Relaxed structures: Mg2Pb2SnS5

One point defect at a time was put into Mg2Pb2SnS5: Mg vacancy (site 1 of 2); S vacancy (site 5 of 5); Pb vacancy (site 1 of 2). The perfect cell has 30 atoms. Its lattice was held, and the atoms relaxed.

Mg2Pb2SnS5 (R3m), relaxed in HSE06:
{"group": "R3m", "cell": {"a": 3.966, "c": 49.645}, "sites": [["Mg", "3a", 0, 0, 0.3993], ["Mg", "3a", 0, 0, 0.6012], ["Pb", "3a", 0, 0, 0.0003], ["Pb", "3a", 0, 0, 0.2021], ["S", "3a", 0, 0, 0.0943], ["S", "3a", 0, 0, 0.296], ["S", "3a", 0, 0, 0.4985], ["S", "3a", 0, 0, 0.7048], ["S", "3a", 0, 0, 0.9067], ["Sn", "3a", 0, 0, 0.7969]]}

A neutral Mg vacancy (site 1 of 2) in Mg2Pb2SnS5 (R3m), 30-atom cell, relaxed in HSE06:
29
Lattice="0 6.8697 0 5.9494 3.4349 0 -1.9831 -1.145 -16.5485" pbc="T T T"
S -0.023 0.032 -14.701
S 1.999 3.399 -14.701
S 3.963 6.868 -14.498
Mg 0.012 4.587 -13.396
Mg 3.931 4.572 -13.425
Mg 1.959 7.988 -13.425
S 1.889 5.67 -11.872
S 0.022 2.311 -11.785
S 3.995 9.168 -11.785
Pb 3.961 6.867 -10.085
Pb 1.953 3.435 -10.041
Pb -0.015 6.843 -10.041
S -0.119 4.511 -8.235
S 1.965 1.245 -7.935
S 4.044 4.514 -7.935
Sn -0.013 2.319 -6.386
Sn 2.003 5.736 -6.388
Sn 3.985 9.134 -6.386
S 3.897 6.83 -4.892
S -0.088 0.275 -4.842
S 2.177 3.221 -4.842
Mg 1.994 1.188 -3.221
Mg 4.009 4.568 -3.221
S 2.176 5.836 -1.968
S 0.017 2.117 -1.834
S 3.825 2.391 -1.834
Pb 4.012 6.896 -0.188
Pb 1.946 3.476 -0.132
Pb 0.017 6.817 -0.132

A neutral Mg vacancy (site 1 of 2) in Mg2Pb2SnS5 (R3m), 30-atom cell, relaxed in PBEsol:
29
Lattice="0 6.8224 0 5.9084 3.4112 0 -1.9695 -1.1371 -16.4093" pbc="T T T"
S -0.006 0.014 -14.592
S 1.979 3.399 -14.592
S 3.932 6.818 -14.418
Mg 1.953 1.135 -13.276
Mg 3.929 4.535 -13.276
Mg 0.01 4.554 -13.272
S 1.913 5.653 -11.759
S 0.024 2.286 -11.73
S 3.961 2.288 -11.73
Pb 3.929 6.816 -9.955
Pb 1.965 3.41 -9.945
Pb -0.003 6.819 -9.945
S -0.056 4.516 -8.151
S 1.973 1.172 -7.938
S 3.971 4.534 -7.938
Sn -0.005 2.306 -6.329
Sn 1.954 5.676 -6.337
Sn 3.964 9.076 -6.329
S -0.042 0.208 -4.78
S 2.128 3.271 -4.78
S 3.826 6.757 -4.803
Mg 1.976 1.153 -3.195
Mg 3.956 4.546 -3.195
S 0.007 2.124 -1.85
S 3.812 2.356 -1.85
S 2.114 5.769 -1.907
Pb 1.928 3.445 -0.13
Pb 0.009 6.769 -0.13
Pb 3.984 6.848 -0.142

A neutral Mg vacancy (site 1 of 2) in Mg2Pb2SnS5 (R3m), 30-atom cell, relaxed in r2SCAN:
29
Lattice="0 6.8687 0 5.9484 3.4343 0 -1.9828 -1.1448 -16.6159" pbc="T T T"
S -0.018 0.025 -14.761
S 1.996 3.406 -14.761
S 3.96 6.865 -14.562
Mg 0.011 4.585 -13.45
Mg 3.938 4.567 -13.473
Mg 1.959 7.996 -13.473
S 1.895 5.673 -11.917
S 0.026 2.307 -11.848
S 3.994 9.172 -11.848
Pb 1.961 3.436 -10.084
Pb -0.009 6.849 -10.084
Pb 3.959 6.865 -10.108
S -0.104 4.519 -8.267
S 1.98 1.22 -7.981
S 4.029 4.539 -7.981
Sn -0.006 2.315 -6.407
Sn 1.994 5.73 -6.415
Sn 3.985 9.14 -6.407
S 3.878 6.818 -4.895
S -0.072 0.252 -4.846
S 2.165 3.246 -4.846
Mg 1.994 1.178 -3.237
Mg 4 4.572 -3.237
S 2.16 5.826 -1.964
S 0.014 2.123 -1.856
S 3.828 2.385 -1.856
Pb 4.014 6.896 -0.18
Pb 1.942 3.476 -0.138
Pb 0.015 6.812 -0.138

A neutral S vacancy (site 5 of 5) in Mg2Pb2SnS5 (R3m), 30-atom cell, relaxed in HSE06:
29
Lattice="0 6.8697 0 5.9494 3.4349 0 -1.9831 -1.145 -16.5485" pbc="T T T"
Pb -1.777 -1.026 -16.533
Pb -0.004 2.049 -16.541
Pb 1.772 5.842 -16.541
S 1.995 3.443 -14.687
S 3.979 6.876 -14.687
Mg 2.196 1.268 -13.24
Mg 0.002 4.328 -13.227
Mg 3.749 4.707 -13.227
S 0.015 2.122 -12.027
S 4.071 2.351 -11.994
S 1.845 5.822 -12.027
Pb 0.016 0.009 -10.042
Pb 1.991 3.432 -9.979
Pb 3.968 6.879 -9.979
S 2.033 1.174 -8.369
S -0.006 4.532 -8.189
S 3.922 4.599 -8.189
Sn -0.016 2.309 -6.421
Sn 3.993 2.306 -6.417
Sn 1.991 5.701 -6.421
S 1.972 3.513 -4.752
S 4.028 6.821 -4.752
S -0.075 -0.043 -4.691
Mg 1.964 1.134 -3.223
Mg -0.003 4.595 -3.181
Mg 3.978 4.57 -3.181
S 3.89 2.246 -1.956
S 0.058 2.271 -1.943
S 1.996 5.785 -1.943

A neutral S vacancy (site 5 of 5) in Mg2Pb2SnS5 (R3m), 30-atom cell, relaxed in PBEsol:
29
Lattice="0 6.8224 0 5.9084 3.4112 0 -1.9695 -1.1371 -16.4093" pbc="T T T"
Pb -1.781 -1.028 -16.385
Pb 0 2.059 -16.385
Pb 1.783 5.793 -16.385
S 1.973 3.414 -14.592
S 3.943 6.824 -14.592
Mg 2.145 1.239 -13.146
Mg 0.001 4.345 -13.14
Mg 3.763 4.651 -13.14
S 0.006 2.139 -11.913
S 4.045 2.335 -11.906
S 1.856 5.758 -11.913
Pb 0.002 0.001 -9.91
Pb 1.97 3.408 -9.929
Pb 3.936 6.824 -9.929
S 2.005 1.158 -8.201
S -0.001 4.511 -8.143
S 3.906 4.566 -8.143
Sn -0.006 2.274 -6.382
Sn 3.946 2.278 -6.381
Sn 1.967 5.681 -6.382
S -0.033 -0.019 -4.66
S 1.967 3.447 -4.693
S 3.969 6.803 -4.693
Mg 1.963 1.133 -3.212
Mg 3.944 4.545 -3.164
Mg -0.001 4.554 -3.164
S 0.034 2.261 -1.9
S 3.898 2.25 -1.904
S 1.975 5.721 -1.9

A neutral S vacancy (site 5 of 5) in Mg2Pb2SnS5 (R3m), 30-atom cell, relaxed in r2SCAN:
29
Lattice="0 6.8687 0 5.9484 3.4343 0 -1.9828 -1.1448 -16.6159" pbc="T T T"
Pb -1.778 -1.027 -16.597
Pb -0.003 2.051 -16.604
Pb 1.774 5.84 -16.604
S 1.993 3.441 -14.745
S 3.977 6.874 -14.745
Mg 2.195 1.267 -13.289
Mg 0.001 4.329 -13.277
Mg 3.75 4.705 -13.277
S 0.014 2.124 -12.079
S 4.074 2.352 -12.051
S 1.847 5.819 -12.079
Pb 0.012 0.007 -10.075
Pb 1.989 3.434 -10.015
Pb 3.969 6.874 -10.015
S 2.031 1.173 -8.385
S -0.004 4.535 -8.223
S 3.925 4.598 -8.223
Sn -0.015 2.304 -6.448
Sn 3.988 2.302 -6.448
Sn 1.988 5.704 -6.448
S 1.974 3.503 -4.774
S 4.021 6.826 -4.774
S -0.065 -0.038 -4.716
Mg 1.965 1.134 -3.247
Mg -0.003 4.593 -3.192
Mg 3.976 4.57 -3.192
S 3.895 2.249 -1.97
S 0.054 2.272 -1.959
S 1.994 5.78 -1.959

A neutral Pb vacancy (site 1 of 2) in Mg2Pb2SnS5 (R3m), 30-atom cell, relaxed in HSE06:
29
Lattice="0 6.8697 0 5.9494 3.4349 0 -1.9831 -1.145 -16.5485" pbc="T T T"
S 0.087 0.191 -14.665
S 3.854 6.707 -14.686
S 1.734 3.585 -14.583
Mg -0.256 4.733 -13.675
Mg 2.03 1.273 -13.506
Mg 3.871 4.491 -13.499
S 3.955 2.296 -12.207
S 0.03 2.244 -11.498
S 2.048 5.725 -11.478
Pb 2.119 3.34 -10.032
Pb -0.105 6.792 -10.021
Pb 4.019 7.008 -10.024
S 0.483 4.272 -7.983
S 4.043 5.085 -7.99
S 1.553 7.744 -7.989
Sn 4.001 9.13 -6.54
Sn 0.043 2.27 -6.441
Sn 2.029 5.695 -6.39
S 1.997 2.806 -4.957
S 4.522 7.118 -4.967
S -0.458 0.286 -4.935
Mg 1.908 1.184 -3.045
Mg -0.063 4.526 -3.036
Mg 4.08 4.519 -3.033
S 2.022 5.679 -2.353
S -0.015 2.318 -1.855
S 3.906 9.117 -1.943
Pb 1.969 3.455 -0.011
Pb 3.925 6.881 -0.008

A neutral Pb vacancy (site 1 of 2) in Mg2Pb2SnS5 (R3m), 30-atom cell, relaxed in PBEsol:
29
Lattice="0 6.8224 0 5.9084 3.4112 0 -1.9695 -1.1371 -16.4093" pbc="T T T"
S 3.913 6.732 -14.566
S 0.075 0.128 -14.511
S 1.847 3.509 -14.483
Mg 2.039 1.199 -13.378
Mg 3.906 4.517 -13.369
Mg -0.099 4.641 -13.4
S 3.942 2.28 -11.917
S -0.017 2.285 -11.583
S 1.977 5.703 -11.618
Pb -0.048 -0.015 -9.995
Pb 2.004 3.391 -9.995
Pb 3.941 6.889 -9.981
S 1.731 1.064 -7.969
S 0.189 4.357 -7.983
S 4.013 4.785 -7.979
Sn 0.006 2.259 -6.406
Sn 1.982 5.657 -6.358
Sn 3.942 9.069 -6.394
S -0.19 0.233 -4.802
S 1.855 3.075 -4.841
S 4.272 6.857 -4.847
Mg 1.833 1.151 -3.05
Mg -0.024 4.424 -3.039
Mg 4.069 4.524 -3.022
S 2.012 5.623 -2.192
S 3.872 9.027 -2.019
S -0.01 2.279 -1.766
Pb 1.997 3.438 -0.005
Pb 3.898 6.846 0

A neutral Pb vacancy (site 1 of 2) in Mg2Pb2SnS5 (R3m), 30-atom cell, relaxed in r2SCAN:
29
Lattice="0 6.8687 0 5.9484 3.4343 0 -1.9828 -1.1448 -16.6159" pbc="T T T"
S 0.084 0.173 -14.722
S 3.869 6.718 -14.747
S 1.761 3.57 -14.643
Mg -0.229 4.718 -13.7
Mg 2.041 1.258 -13.567
Mg 3.888 4.49 -13.559
S 3.96 2.294 -12.234
S 0.011 2.258 -11.58
S 2.027 5.734 -11.566
Pb 2.102 3.351 -10.086
Pb -0.112 6.8 -10.072
Pb 4.003 7.008 -10.075
S 0.456 4.287 -8.027
S 4.035 5.067 -8.035
S 1.567 7.765 -8.031
Sn 0.037 2.273 -6.466
Sn 3.997 9.134 -6.542
Sn 2.022 5.698 -6.436
S 1.988 2.834 -4.96
S 4.5 7.111 -4.97
S -0.437 0.283 -4.936
Mg 1.904 1.18 -3.057
Mg -0.059 4.513 -3.045
Mg 4.085 4.513 -3.035
S 2.022 5.674 -2.349
S 3.911 9.109 -1.952
S -0.011 2.307 -1.853
Pb 1.977 3.455 -0.008
Pb 3.924 6.873 -0.006
